Relaxed structures: Mg2Si

In Mg2Si, a fraction x of the Mg atoms was replaced by Ca. Every composition used one cell of 12 atoms with 8 of these sites, and the atoms and the lattice relaxed.

CaMg3Si2 (Pn-3m), relaxed in PBEsol (VASP):
{"group": "Pn-3m", "origin": 2, "cell": {"a": 6.557}, "sites": [["Ca", "2a", 0.25, 0.25, 0.25], ["Mg", "6d", 0.25, 0.25, 0.75], ["Si", "4b", 0, 0, 0]]}

CaMg3Si2 (Pn-3m), relaxed in HSE06 (VASP):
{"group": "Pn-3m", "origin": 2, "cell": {"a": 6.584}, "sites": [["Ca", "2a", 0.25, 0.25, 0.25], ["Mg", "6d", 0.25, 0.25, 0.75], ["Si", "4b", 0, 0, 0]]}

Ca5Mg3Si4 (P-43m), relaxed in PBEsol (VASP):
{"group": "P-43m", "cell": {"a": 6.797}, "sites": [["Ca", "1a", 0, 0, 0], ["Ca", "1b", 0.5, 0.5, 0.5], ["Ca", "3c", 0, 0.5, 0.5], ["Mg", "3d", 0, 0, 0.5], ["Si", "4e", 0.2455, 0.2455, 0.7545]]}

Ca5Mg3Si4 (P-43m), relaxed in LDA (GPAW):
{"group": "P-43m", "cell": {"a": 6.718}, "sites": [["Ca", "1a", 0, 0, 0], ["Ca", "1b", 0.5, 0.5, 0.5], ["Ca", "3c", 0, 0.5, 0.5], ["Mg", "3d", 0, 0, 0.5], ["Si", "4e", 0.2455, 0.2455, 0.7545]]}

Ca5Mg3Si4 (P-43m), relaxed in HSE06 (VASP):
{"group": "P-43m", "cell": {"a": 6.855}, "sites": [["Ca", "1a", 0, 0, 0], ["Ca", "1b", 0.5, 0.5, 0.5], ["Ca", "3c", 0, 0.5, 0.5], ["Mg", "3d", 0, 0, 0.5], ["Si", "4e", 0.2454, 0.2454, 0.7546]]}

Ca7MgSi4 (P-43m), relaxed in PBEsol (VASP):
{"group": "P-43m", "cell": {"a": 7.005}, "sites": [["Ca", "1b", 0.5, 0.5, 0.5], ["Ca", "3c", 0, 0.5, 0.5], ["Ca", "3d", 0, 0, 0.5], ["Mg", "1a", 0, 0, 0], ["Si", "4e", 0.2459, 0.2459, 0.2459]]}

Ca7MgSi4 (P-43m), relaxed in HSE06 (VASP):
{"group": "P-43m", "cell": {"a": 7.077}, "sites": [["Ca", "1b", 0.5, 0.5, 0.5], ["Ca", "3c", 0, 0.5, 0.5], ["Ca", "3d", 0, 0, 0.5], ["Mg", "1a", 0, 0, 0], ["Si", "4e", 0.2457, 0.2457, 0.2457]]}

Ca2Si (Fm-3m), relaxed in r2SCAN (VASP):
{"group": "Fm-3m", "cell": {"a": 7.168}, "sites": [["Ca", "8c", 0.25, 0.25, 0.25], ["Si", "4a", 0, 0, 0]]}

Ca2Si (Fm-3m), relaxed in HSE06 (VASP):
{"group": "Fm-3m", "cell": {"a": 7.175}, "sites": [["Ca", "8c", 0.25, 0.25, 0.25], ["Si", "4a", 0, 0, 0]]}
